Relaxed structures: Si4C

One point defect at a time was put into Si4C: Si vacancy (site 3 of 5); Si vacancy (site 5 of 5); Cu interstitial. The perfect cell has 30 atoms. Its lattice was held, and the atoms relaxed.

Si4C (Imm2), relaxed in r2SCAN+rVV10:
{"group": "Imm2", "cell": {"a": 3.495, "b": 17.619, "c": 5.039}, "sites": [["C", "4d", 0, 0.4079, 0.5008], ["Si", "2a", 0, 0, 0.4992], ["Si", "2b", 0, 0.5, 0.7068], ["Si", "4d", 0, 0.0994, 0.8007], ["Si", "4d", 0, 0.2003, 0.5043], ["Si", "4d", 0, 0.3187, 0.7163]]}

A neutral Si vacancy (site 3 of 5) in Si4C (Imm2), 30-atom cell, relaxed in r2SCAN:
29
Lattice="-3.5009 0 -5.0455 -7.0017 0 5.0455 1.7504 8.8197 2.5227" pbc="T T T"
Si -3.944 0 -3.577
C -3.567 1.637 -2.566
Si -3.528 5.519 -2.608
Si -1.78 1.354 -1.632
Si -5.202 1.78 -1.443
Si -1.779 5.556 -1.112
Si -5.199 5.644 -1.021
Si -1.778 3.301 -0.085
Si -8.957 0 0.022
Si -5.005 0 0.041
C -1.816 7.182 -0.043
Si -5.209 3.551 0.057
C -5.191 7.209 0.079
Si -0.03 7.466 0.891
Si -7.02 7.101 0.994
Si -3.451 7.039 1.08
Si -6.962 0 1.38
Si -7.027 3.194 1.43
Si -0.029 3.263 1.41
Si -3.449 3.175 1.502
Si -3.135 0 1.59
C -6.995 1.583 2.457
Si -7.019 5.292 2.479
C -3.441 1.61 2.602
Si -3.458 5.268 2.58
Si -5.269 1.718 3.517
Si -5.277 5.625 3.953
Si -5.269 3.528 5.002
C -5.245 7.237 4.98

A neutral Si vacancy (site 3 of 5) in Si4C (Imm2), 30-atom cell, relaxed in PBEsol:
29
Lattice="-3.4776 0 -5.0416 -6.9552 0 5.0416 1.7388 8.8011 2.5208" pbc="T T T"
Si -3.941 0 -3.582
C -3.546 1.627 -2.566
Si -3.509 5.515 -2.635
Si -1.774 1.327 -1.641
Si -5.166 1.771 -1.445
Si -1.774 5.551 -1.101
Si -5.156 5.643 -1.004
Si -1.77 3.286 -0.114
Si -8.905 0 0.038
C -1.807 7.174 -0.045
Si -4.953 0 0.051
Si -5.171 3.547 0.055
C -5.154 7.205 0.089
Si -0.036 7.475 0.88
Si -6.97 7.098 0.982
Si -3.427 7.03 1.075
Si -6.911 0 1.379
Si -6.987 3.174 1.445
Si -0.035 3.25 1.42
Si -3.417 3.158 1.517
Si -3.089 0 1.587
C -6.949 1.569 2.468
Si -6.974 5.282 2.462
C -3.415 1.597 2.609
Si -3.433 5.254 2.576
Si -5.231 1.703 3.503
Si -5.248 5.627 3.966
Si -5.235 3.519 4.983
C -5.21 7.232 4.988

A neutral Si vacancy (site 3 of 5) in Si4C (Imm2), 30-atom cell, relaxed in r2SCAN+rVV10:
29
Lattice="-3.4946 0 -5.0389 -6.9891 0 5.0389 1.7473 8.8095 2.5194" pbc="T T T"
Si -3.941 0 -3.576
C -3.56 1.634 -2.563
Si -3.522 5.514 -2.608
Si -1.778 1.348 -1.629
Si -5.192 1.778 -1.441
Si -1.776 5.55 -1.11
Si -5.189 5.64 -1.018
Si -1.775 3.295 -0.089
Si -8.942 0 0.024
Si -4.993 0 0.041
C -1.813 7.175 -0.043
Si -5.2 3.548 0.057
C -5.182 7.203 0.081
Si -0.031 7.461 0.891
Si -7.007 7.095 0.991
Si -3.445 7.031 1.079
Si -6.948 0 1.377
Si -7.016 3.188 1.43
Si -0.029 3.259 1.409
Si -3.442 3.17 1.502
Si -3.126 0 1.586
C -6.983 1.579 2.457
Si -7.006 5.286 2.473
C -3.434 1.606 2.601
Si -3.452 5.261 2.576
Si -5.259 1.715 3.511
Si -5.268 5.621 3.95
Si -5.259 3.524 4.993
C -5.236 7.231 4.976

A neutral Si vacancy (site 5 of 5) in Si4C (Imm2), 30-atom cell, relaxed in r2SCAN:
29
Lattice="-3.5009 0 -5.0455 -7.0017 0 5.0455 1.7504 8.8197 2.5227" pbc="T T T"
Si -3.086 3.165 -3.569
Si -3.466 0.017 -3.5
C -3.45 1.639 -2.46
Si -3.44 5.25 -2.495
Si -5.264 1.787 -1.529
Si -1.712 1.735 -1.436
Si -5.268 5.586 -1.1
Si -1.7 5.627 -1.035
Si -5.268 0.013 -0.02
Si -8.775 0.102 -0.023
Si -5.464 3.521 0.007
Si -1.524 3.529 0.037
C -5.268 7.193 -0.026
C -1.703 7.203 0.038
Si 0.036 7.042 1.043
Si -7.031 7.098 0.966
Si -3.506 7.066 1.002
Si -7.453 3.179 1.399
Si -3.501 3.216 1.37
Si -3.518 -0.001 1.465
Si -7.048 5.294 2.449
C -7.046 1.642 2.512
C -3.514 1.652 2.483
Si -3.505 5.277 2.478
Si 0.038 8.798 2.581
Si -5.277 1.837 3.452
Si -5.275 5.509 3.881
Si -5.267 8.815 3.986
C -5.278 7.146 5

A neutral Si vacancy (site 5 of 5) in Si4C (Imm2), 30-atom cell, relaxed in PBEsol:
29
Lattice="-3.4776 0 -5.0416 -6.9552 0 5.0416 1.7388 8.8011 2.5208" pbc="T T T"
Si -3.037 3.15 -3.612
Si -3.454 0.019 -3.481
C -3.431 1.647 -2.469
Si -3.409 5.229 -2.525
Si -5.23 1.802 -1.548
Si -1.706 1.755 -1.451
Si -5.235 5.593 -1.122
Si -1.677 5.629 -1.05
Si -5.237 0.022 -0.039
Si -8.714 0.08 -0.005
Si -5.437 3.536 -0.007
Si -1.513 3.542 0.033
C -5.231 7.188 -0.034
C -1.699 7.189 0.043
Si -3.494 7.04 0.99
Si 0.037 7.035 1.035
Si -6.972 7.069 0.959
Si -7.413 3.181 1.377
Si -3.491 3.221 1.368
Si -3.501 0.007 1.462
C -6.99 1.65 2.507
C -3.504 1.655 2.482
Si -6.939 5.269 2.459
Si -3.54 5.272 2.5
Si 0.038 8.796 2.569
Si -5.246 1.749 3.424
Si -5.216 8.795 4.007
Si -5.238 5.412 4.051
C -5.237 7.153 5.018

A neutral Cu interstitial in Si4C (Imm2), 30-atom cell, relaxed in r2SCAN:
31
Lattice="-3.5009 0 -5.0455 -7.0017 0 5.0455 1.7504 8.8197 2.5227" pbc="T T T"
C -3.616 1.597 -2.654
Si -3.566 5.251 -2.645
Si -1.993 1.702 -1.67
Si -5.173 1.721 -1.558
Si -1.8 5.613 -1.201
Si -1.834 8.801 -1.171
Si -5.254 5.562 -1.085
Si -1.82 3.503 -0.181
C -1.81 7.186 -0.104
Si -5.288 0.004 0.014
Si -5.251 3.464 -0.001
C -5.254 7.16 -0.03
Si -7.036 7.046 0.923
Si -0.055 7.033 0.909
Si -3.51 7.061 0.98
Si -0.048 3.157 1.296
Si -7.029 3.154 1.441
Si -3.456 3.185 1.408
C -7.433 1.59 2.352
C -3.297 1.597 2.448
Si -7.028 5.291 2.441
Si -0.097 8.788 2.412
Si -3.483 5.278 2.472
Si -7.025 8.756 2.453
Si -5.281 5.686 3.846
Si -4.404 1.795 3.941
Si -5.337 8.8 3.98
Si -1.756 8.772 3.973
Cu -6.636 2.109 4.105
Si -5.185 3.707 5.015
C -5.278 7.185 4.998

A neutral Cu interstitial in Si4C (Imm2), 30-atom cell, relaxed in PBEsol:
31
Lattice="-3.4776 0 -5.0416 -6.9552 0 5.0416 1.7388 8.8011 2.5208" pbc="T T T"
C -3.583 1.586 -2.663
Si -3.553 5.224 -2.664
Si -1.976 1.706 -1.672
Si -5.114 1.72 -1.565
Si -1.801 5.616 -1.198
Si -1.836 8.778 -1.169
Si -5.215 5.563 -1.073
Si -7.746 1.807 -1.019
Si -1.823 3.506 -0.193
C -1.807 7.178 -0.099
Si -5.264 0.011 0.016
Si -5.215 3.465 -0.009
C -5.221 7.151 -0.019
Si -6.997 7.028 0.903
Si -0.064 7.016 0.895
Si -3.489 7.048 0.976
Si -0.053 3.129 1.278
Si -6.987 3.141 1.44
Si -3.434 3.165 1.425
C -7.364 1.586 2.365
Si -6.996 5.277 2.42
Si -7.008 8.738 2.432
Si -0.115 8.769 2.407
C -3.262 1.587 2.456
Si -3.458 5.262 2.466
Si -5.259 5.705 3.828
Si -5.321 8.788 3.974
Si -1.755 8.759 3.988
Cu -6.536 2.013 4.117
Si -5.166 3.728 4.994
C -5.254 7.183 4.995

A neutral Cu interstitial in Si4C (Imm2), 30-atom cell, relaxed in r2SCAN+rVV10:
31
Lattice="-3.4946 0 -5.0389 -6.9891 0 5.0389 1.7473 8.8095 2.5194" pbc="T T T"
C -3.611 1.594 -2.652
Si -3.56 5.244 -2.645
Si -1.992 1.699 -1.668
Si -5.163 1.719 -1.555
Si -1.797 5.609 -1.201
Si -1.832 8.79 -1.171
Si -5.243 5.556 -1.082
Si -1.816 3.502 -0.185
C -1.807 7.179 -0.104
Si -5.279 0.003 0.014
Si -5.239 3.461 -0.001
C -5.243 7.152 -0.028
Si -7.023 7.037 0.921
Si -0.055 7.025 0.906
Si -3.502 7.052 0.978
Si -0.046 3.152 1.295
Si -7.011 3.148 1.442
Si -3.446 3.179 1.406
C -7.417 1.587 2.352
C -3.292 1.594 2.445
Si -7.016 5.284 2.436
Si -7.013 8.745 2.449
Si -0.098 8.777 2.408
Si -3.475 5.27 2.467
Si -5.27 5.682 3.84
Si -4.405 1.794 3.931
Si -5.326 8.789 3.977
Si -1.753 8.761 3.969
Cu -6.633 2.111 4.108
Si -5.171 3.705 5.009
C -5.268 7.177 4.993
